Relaxed structures: In4Te2SeS

In In4Te2SeS, one Te atom in 8 (site 2 of 2) was replaced by P, Cl or I. All runs used one cell of 32 atoms, in which the atoms and the lattice relaxed.

P substituting for Te (site 2 of 2) in In4Te2SeS (R3m), 1 in 8, relaxed in r2SCAN+D3(BJ):
{"group": "R3m", "cell": {"a": 8.295, "c": 49.902}, "sites": [["In", "3a", 0, 0, 0.0511], ["In", "3a", 0, 0, 0.5049], ["In", "3a", 0, 0, 0.5605], ["In", "3a", 0, 0, 0.995], ["In", "9b", 0.0012, 0.5006, 0.5594], ["In", "9b", 0.0268, 0.5134, 0.5034], ["In", "9b", 0.1668, 0.3336, 0.3278], ["In", "9b", 0.1669, 0.3337, 0.3837], ["P", "3a", 0, 0, 0.8128], ["S", "3a", 0, 0, 0.3083], ["S", "9b", 0.167, 0.3341, 0.6416], ["Se", "3a", 0, 0, 0.9172], ["Se", "9b", 0.0017, 0.5009, 0.9168], ["Te", "3a", 0, 0, 0.4127], ["Te", "9b", 0.0024, 0.5012, 0.4132], ["Te", "9b", 0.0025, 0.5012, 0.8103]]}

P substituting for Te (site 2 of 2) in In4Te2SeS (R3m), 1 in 8, relaxed in rVV10:
{"group": "R3m", "cell": {"a": 8.475, "c": 49.694}, "sites": [["In", "3a", 0, 0, 0.0046], ["In", "3a", 0, 0, 0.0616], ["In", "3a", 0, 0, 0.4943], ["In", "3a", 0, 0, 0.5517], ["In", "9b", 0.0014, 0.5007, 0.0601], ["In", "9b", 0.0286, 0.5143, 0.0028], ["In", "9b", 0.1667, 0.3334, 0.884], ["In", "9b", 0.1668, 0.3336, 0.8268], ["P", "3a", 0, 0, 0.3113], ["S", "3a", 0, 0, 0.8071], ["S", "9b", 0.1672, 0.3343, 0.1406], ["Se", "3a", 0, 0, 0.4185], ["Se", "9b", 0.002, 0.501, 0.4182], ["Te", "3a", 0, 0, 0.9137], ["Te", "9b", 0.0023, 0.5012, 0.3093], ["Te", "9b", 0.003, 0.5015, 0.9142]]}

P substituting for Te (site 2 of 2) in In4Te2SeS (R3m), 1 in 8, relaxed in r2SCAN+D4:
{"group": "R3m", "cell": {"a": 8.308, "c": 50.17}, "sites": [["In", "3a", 0, 0, 0.005], ["In", "3a", 0, 0, 0.0604], ["In", "3a", 0, 0, 0.495], ["In", "3a", 0, 0, 0.5509], ["In", "9b", 0.0011, 0.5006, 0.0593], ["In", "9b", 0.0263, 0.5131, 0.0035], ["In", "9b", 0.1668, 0.3336, 0.8279], ["In", "9b", 0.1669, 0.3337, 0.8835], ["P", "3a", 0, 0, 0.3133], ["S", "3a", 0, 0, 0.8085], ["S", "9b", 0.167, 0.334, 0.1418], ["Se", "3a", 0, 0, 0.4169], ["Se", "9b", 0.0016, 0.5008, 0.4166], ["Te", "3a", 0, 0, 0.9124], ["Te", "9b", 0.0022, 0.5011, 0.9128], ["Te", "9b", 0.0024, 0.5012, 0.3106]]}

Cl substituting for Te (site 2 of 2) in In4Te2SeS (R3m), 1 in 8, relaxed in r2SCAN+D3(BJ):
{"group": "R3m", "cell": {"a": 8.255, "c": 51.2}, "sites": [["Cl", "3a", 0, 0, 0.3189], ["In", "3a", 0, 0, 0.0061], ["In", "3a", 0, 0, 0.0606], ["In", "3a", 0, 0, 0.4946], ["In", "3a", 0, 0, 0.5493], ["In", "9b", 0.1669, 0.3337, 0.8274], ["In", "9b", 0.1672, 0.3343, 0.8819], ["In", "9b", 0.1681, 0.3363, 0.3942], ["In", "9b", 0.1764, 0.3528, 0.3397], ["S", "3a", 0, 0, 0.808], ["S", "9b", 0.1672, 0.3345, 0.1413], ["Se", "3a", 0, 0, 0.4165], ["Se", "9b", 0.1676, 0.3352, 0.7507], ["Te", "3a", 0, 0, 0.9106], ["Te", "9b", 0.0022, 0.5011, 0.9112], ["Te", "9b", 0.1685, 0.3371, 0.6424]]}

Cl substituting for Te (site 2 of 2) in In4Te2SeS (R3m), 1 in 8, relaxed in rVV10:
{"group": "R3m", "cell": {"a": 8.45, "c": 50.706}, "sites": [["Cl", "3a", 0, 0, 0.3166], ["In", "3a", 0, 0, 0.0051], ["In", "3a", 0, 0, 0.0612], ["In", "3a", 0, 0, 0.4943], ["In", "3a", 0, 0, 0.5506], ["In", "9b", 0.1668, 0.3337, 0.3952], ["In", "9b", 0.1669, 0.3338, 0.8265], ["In", "9b", 0.1672, 0.3344, 0.8825], ["In", "9b", 0.1737, 0.3473, 0.3388], ["S", "3a", 0, 0, 0.8067], ["S", "9b", 0.1677, 0.3354, 0.1402], ["Se", "3a", 0, 0, 0.4185], ["Se", "9b", 0.1675, 0.3349, 0.752], ["Te", "3a", 0, 0, 0.9118], ["Te", "9b", 0.0039, 0.5019, 0.9127], ["Te", "9b", 0.168, 0.336, 0.6409]]}

Cl substituting for Te (site 2 of 2) in In4Te2SeS (R3m), 1 in 8, relaxed in r2SCAN+D4:
{"group": "R3m", "cell": {"a": 8.268, "c": 51.563}, "sites": [["Cl", "3a", 0, 0, 0.8196], ["In", "3a", 0, 0, 0.049], ["In", "3a", 0, 0, 0.5062], ["In", "3a", 0, 0, 0.5604], ["In", "3a", 0, 0, 0.9947], ["In", "9b", 0.1668, 0.3336, 0.3275], ["In", "9b", 0.167, 0.334, 0.3817], ["In", "9b", 0.1683, 0.3367, 0.8941], ["In", "9b", 0.1769, 0.3537, 0.84], ["S", "3a", 0, 0, 0.3082], ["S", "9b", 0.1673, 0.3345, 0.6416], ["Se", "3a", 0, 0, 0.9161], ["Se", "9b", 0.1677, 0.3354, 0.2505], ["Te", "3a", 0, 0, 0.4102], ["Te", "9b", 0.0019, 0.501, 0.4107], ["Te", "9b", 0.1685, 0.337, 0.1428]]}

I substituting for Te (site 2 of 2) in In4Te2SeS (R3m), 1 in 8, relaxed in r2SCAN+D3(BJ):
{"group": "R3m", "cell": {"a": 8.298, "c": 51.311}, "sites": [["I", "3a", 0, 0, 0.6882], ["In", "3a", 0, 0, 0.4513], ["In", "3a", 0, 0, 0.5057], ["In", "3a", 0, 0, 0.9392], ["In", "3a", 0, 0, 0.9936], ["In", "9b", 0.0017, 0.5008, 0.938], ["In", "9b", 0.0279, 0.5139, 0.9926], ["In", "9b", 0.1668, 0.3335, 0.8394], ["In", "9b", 0.1668, 0.3335, 0.785], ["S", "3a", 0, 0, 0.192], ["S", "9b", 0.0008, 0.5004, 0.1918], ["Se", "3a", 0, 0, 0.5826], ["Se", "9b", 0.0036, 0.5018, 0.5822], ["Te", "3a", 0, 0, 0.0895], ["Te", "9b", 0.0047, 0.5024, 0.6905], ["Te", "9b", 0.1672, 0.3343, 0.4228]]}

I substituting for Te (site 2 of 2) in In4Te2SeS (R3m), 1 in 8, relaxed in rVV10:
{"group": "R3m", "cell": {"a": 8.482, "c": 50.89}, "sites": [["I", "3a", 0, 0, 0.3105], ["In", "3a", 0, 0, 0.0054], ["In", "3a", 0, 0, 0.0614], ["In", "3a", 0, 0, 0.4937], ["In", "3a", 0, 0, 0.5495], ["In", "9b", 0.0002, 0.5001, 0.4931], ["In", "9b", 0.1667, 0.3334, 0.8823], ["In", "9b", 0.1673, 0.3345, 0.3962], ["In", "9b", 0.1807, 0.3613, 0.34], ["S", "3a", 0, 0, 0.8068], ["S", "9b", 0.1671, 0.3342, 0.1403], ["Se", "3a", 0, 0, 0.419], ["Se", "9b", 0.1684, 0.3367, 0.7525], ["Te", "3a", 0, 0, 0.9117], ["Te", "9b", 0.0012, 0.5006, 0.9119], ["Te", "9b", 0.1689, 0.3378, 0.6412]]}

I substituting for Te (site 2 of 2) in In4Te2SeS (R3m), 1 in 8, relaxed in r2SCAN+D4:
{"group": "R3m", "cell": {"a": 8.312, "c": 51.607}, "sites": [["I", "3a", 0, 0, 0.1879], ["In", "3a", 0, 0, 0.0056], ["In", "3a", 0, 0, 0.4393], ["In", "3a", 0, 0, 0.4935], ["In", "3a", 0, 0, 0.9515], ["In", "9b", 0.0018, 0.5009, 0.4381], ["In", "9b", 0.0278, 0.5139, 0.4925], ["In", "9b", 0.1667, 0.3334, 0.2851], ["In", "9b", 0.1668, 0.3335, 0.3393], ["S", "3a", 0, 0, 0.6918], ["S", "9b", 0.0008, 0.5004, 0.6916], ["Se", "3a", 0, 0, 0.0829], ["Se", "9b", 0.0036, 0.5018, 0.0824], ["Te", "3a", 0, 0, 0.5899], ["Te", "9b", 0.0047, 0.5023, 0.1902], ["Te", "9b", 0.1671, 0.3342, 0.9232]]}
